Relaxed structures: Ca2MnSe3

In Ca2MnSe3, one Mn atom in 6 was replaced by Cu or Ga. All runs used one cell of 36 atoms, in which the atoms and the lattice relaxed.

Ca2MnSe3 (Cmcm), spin-polarized, relaxed in r2SCAN (VASP):
{"group": "Cmcm", "cell": {"a": 4.081, "b": 13.391, "c": 11.353}, "sites": [["Ca", "4a", 0, 0, 0], ["Ca", "4c", 0, 0.2363, 0.25], ["Mn", "4c", 0, 0.4792, 0.75], ["Se", "4c", 0, 0.0936, 0.75], ["Se", "8f", 0, 0.3593, 0.5832]]}

Ca2MnSe3 (Cmcm), spin-polarized, relaxed in PBEsol (VASP):
{"group": "Cmcm", "cell": {"a": 4.033, "b": 13.11, "c": 11.076}, "sites": [["Ca", "4a", 0, 0, 0], ["Ca", "4c", 0, 0.2397, 0.25], ["Mn", "4c", 0, 0.4743, 0.75], ["Se", "4c", 0, 0.0897, 0.75], ["Se", "8f", 0, 0.3549, 0.5805]]}

Cu substituting for Mn in Ca2MnSe3 (Cmcm), 1 in 6, spin-polarized, relaxed in r2SCAN (VASP):
{"group": "Amm2", "cell": {"a": 11.251, "b": 12.187, "c": 13.366}, "sites": [["Ca", "2a", 0, 0, 0.5708], ["Ca", "2b", 0.5, 0, 0.0913], ["Ca", "4c", 0.2504, 0, 0.3337], ["Ca", "4d", 0, 0.1669, 0.0715], ["Ca", "4e", 0.5, 0.165, 0.5981], ["Ca", "8f", 0.2554, 0.1632, 0.8331], ["Cu", "2b", 0.5, 0, 0.809], ["Mn", "2a", 0, 0, 0.8562], ["Mn", "4d", 0, 0.1685, 0.3551], ["Mn", "4e", 0.5, 0.1681, 0.313], ["Se", "2a", 0, 0, 0.2419], ["Se", "2b", 0.5, 0, 0.4249], ["Se", "4c", 0.1672, 0, 0.9764], ["Se", "4c", 0.3356, 0, 0.6912], ["Se", "4d", 0, 0.1658, 0.7409], ["Se", "4e", 0.5, 0.1648, 0.9231], ["Se", "8f", 0.1674, 0.1676, 0.4746], ["Se", "8f", 0.3332, 0.1663, 0.1922]]}

Cu substituting for Mn in Ca2MnSe3 (Cmcm), 1 in 6, spin-polarized, relaxed in PBEsol (VASP):
{"group": "Amm2", "cell": {"a": 11.005, "b": 12.043, "c": 13.058}, "sites": [["Ca", "2a", 0, 0, 0.5749], ["Ca", "2b", 0.5, 0, 0.0876], ["Ca", "4c", 0.2503, 0, 0.334], ["Ca", "4d", 0, 0.1671, 0.0748], ["Ca", "4e", 0.5, 0.1636, 0.5962], ["Ca", "8f", 0.2548, 0.1631, 0.8319], ["Cu", "2b", 0.5, 0, 0.8052], ["Mn", "2a", 0, 0, 0.8602], ["Mn", "4d", 0, 0.168, 0.3601], ["Mn", "4e", 0.5, 0.1678, 0.3088], ["Se", "2a", 0, 0, 0.2459], ["Se", "2b", 0.5, 0, 0.4211], ["Se", "4c", 0.1689, 0, 0.9804], ["Se", "4c", 0.33, 0, 0.6862], ["Se", "4d", 0, 0.1665, 0.7453], ["Se", "4e", 0.5, 0.1662, 0.9192], ["Se", "8f", 0.1695, 0.1678, 0.4789], ["Se", "8f", 0.3314, 0.1659, 0.1879]]}

Ga substituting for Mn in Ca2MnSe3 (Cmcm), 1 in 6, spin-polarized, relaxed in r2SCAN (VASP):
{"group": "Amm2", "cell": {"a": 11.299, "b": 12.32, "c": 13.335}, "sites": [["Ca", "2a", 0, 0, 0.5692], ["Ca", "2b", 0.5, 0, 0.094], ["Ca", "4c", 0.251, 0, 0.3322], ["Ca", "4d", 0, 0.1665, 0.0704], ["Ca", "4e", 0.5, 0.1676, 0.5954], ["Ca", "8f", 0.2508, 0.1687, 0.8341], ["Ga", "2b", 0.5, 0, 0.8171], ["Mn", "2a", 0, 0, 0.8543], ["Mn", "4d", 0, 0.1665, 0.3545], ["Mn", "4e", 0.5, 0.1644, 0.3124], ["Se", "2a", 0, 0, 0.2404], ["Se", "2b", 0.5, 0, 0.4266], ["Se", "4c", 0.1683, 0, 0.9737], ["Se", "4c", 0.3364, 0, 0.6946], ["Se", "4d", 0, 0.1667, 0.7405], ["Se", "4e", 0.5, 0.1743, 0.9253], ["Se", "8f", 0.1674, 0.1658, 0.475], ["Se", "8f", 0.3322, 0.1665, 0.191]]}

Ga substituting for Mn in Ca2MnSe3 (Cmcm), 1 in 6, spin-polarized, relaxed in PBEsol (VASP):
{"group": "Amm2", "cell": {"a": 11.065, "b": 12.114, "c": 13.051}, "sites": [["Ca", "2a", 0, 0, 0.5719], ["Ca", "2b", 0.5, 0, 0.0978], ["Ca", "4c", 0.2509, 0, 0.3323], ["Ca", "4d", 0, 0.1663, 0.0734], ["Ca", "4e", 0.5, 0.1688, 0.5903], ["Ca", "8f", 0.2481, 0.1691, 0.8336], ["Ga", "2b", 0.5, 0, 0.809], ["Mn", "2a", 0, 0, 0.859], ["Mn", "4d", 0, 0.1658, 0.3598], ["Mn", "4e", 0.5, 0.1683, 0.3091], ["Se", "2a", 0, 0, 0.2436], ["Se", "2b", 0.5, 0, 0.4217], ["Se", "4c", 0.1707, 0, 0.9776], ["Se", "4c", 0.3335, 0, 0.6892], ["Se", "4d", 0, 0.1672, 0.744], ["Se", "4e", 0.5, 0.1658, 0.921], ["Se", "8f", 0.1703, 0.1658, 0.4798], ["Se", "8f", 0.3306, 0.1674, 0.1875]]}
